Relaxed structures: Nb2MoReS8

One point defect at a time was put into Nb2MoReS8: Mo-on-Nb antisite (site 1 of 2); Nb vacancy (site 2 of 2). The perfect cell has 24 atoms. Its lattice was held, and the atoms relaxed.

Nb2MoReS8 (Pmm2), relaxed in r2SCAN+D3(BJ) (VASP):
{"group": "Pmm2", "cell": {"a": 3.228, "b": 12.184, "c": 5.596}, "sites": [["Mo", "1b", 0, 0.5, 0.6672], ["Nb", "1a", 0, 0, 0.3296], ["Nb", "1d", 0.5, 0.5, 0.1736], ["Re", "1c", 0.5, 0, 0.8324], ["S", "2g", 0, 0.1256, 0.6706], ["S", "2g", 0, 0.3713, 0.341], ["S", "2h", 0.5, 0.1289, 0.155], ["S", "2h", 0.5, 0.374, 0.832]]}

A neutral Mo-on-Nb antisite (site 1 of 2) in Nb2MoReS8 (Pmm2), 24-atom cell, relaxed in r2SCAN+D3(BJ) (VASP):
{"group": "Amm2", "cell": {"a": 12.184, "b": 6.456, "c": 11.192}, "sites": [["Mo", "2b", 0.5, 0, 0.6663], ["Mo", "4e", 0.5, 0.2491, 0.4171], ["Nb", "2b", 0.5, 0, 0.1669], ["Nb", "4d", 0, 0.25, 0.0833], ["Re", "2a", 0, 0, 0.332], ["Re", "2a", 0, 0, 0.832], ["S", "4c", 0.1289, 0, 0.1707], ["S", "4c", 0.129, 0, 0.6706], ["S", "4c", 0.3734, 0, 0.3359], ["S", "4c", 0.3755, 0, 0.8336], ["S", "8f", 0.1256, 0.25, 0.9128], ["S", "8f", 0.3734, 0.2463, 0.5823]]}

A neutral Mo-on-Nb antisite (site 1 of 2) in Nb2MoReS8 (Pmm2), 24-atom cell, relaxed in PBE+D3(BJ) (VASP):
{"group": "Amm2", "cell": {"a": 11.931, "b": 6.408, "c": 11.107}, "sites": [["Mo", "2b", 0.5, 0, 0.6664], ["Mo", "4e", 0.5, 0.249, 0.4173], ["Nb", "2b", 0.5, 0, 0.1669], ["Nb", "4d", 0, 0.25, 0.0834], ["Re", "2a", 0, 0, 0.3318], ["Re", "2a", 0, 0, 0.8318], ["S", "4c", 0.1327, 0, 0.1704], ["S", "4c", 0.1328, 0, 0.6703], ["S", "4c", 0.3696, 0, 0.336], ["S", "4c", 0.3719, 0, 0.8337], ["S", "8f", 0.1295, 0.25, 0.4129], ["S", "8f", 0.3696, 0.2463, 0.5823]]}

A neutral Nb vacancy (site 2 of 2) in Nb2MoReS8 (Pmm2), 24-atom cell, relaxed in r2SCAN+D3(BJ) (VASP):
{"group": "Amm2", "cell": {"a": 12.184, "b": 6.456, "c": 11.192}, "sites": [["Mo", "2b", 0.5, 0, 0.1685], ["Mo", "2b", 0.5, 0, 0.6692], ["Nb", "2a", 0, 0, 0.8424], ["Nb", "4e", 0.5, 0.2496, 0.9153], ["Re", "4d", 0, 0.2465, 0.5825], ["S", "4c", 0.1217, 0, 0.153], ["S", "4c", 0.1251, 0, 0.6658], ["S", "4c", 0.3709, 0, 0.8319], ["S", "4c", 0.3713, 0, 0.3316], ["S", "8f", 0.1248, 0.2415, 0.4202], ["S", "8f", 0.3739, 0.2496, 0.5863]]}

A neutral Nb vacancy (site 2 of 2) in Nb2MoReS8 (Pmm2), 24-atom cell, relaxed in PBE+D3(BJ) (VASP):
{"group": "Amm2", "cell": {"a": 11.931, "b": 6.408, "c": 11.107}, "sites": [["Mo", "2b", 0.5, 0, 0.1679], ["Mo", "2b", 0.5, 0, 0.6685], ["Nb", "2a", 0, 0, 0.8415], ["Nb", "4e", 0.5, 0.2499, 0.9156], ["Re", "4d", 0, 0.2447, 0.5831], ["S", "4c", 0.1249, 0, 0.1547], ["S", "4c", 0.1297, 0, 0.667], ["S", "4c", 0.3673, 0, 0.8317], ["S", "4c", 0.3676, 0, 0.3312], ["S", "8f", 0.1275, 0.2373, 0.4194], ["S", "8f", 0.3699, 0.2496, 0.5861]]}
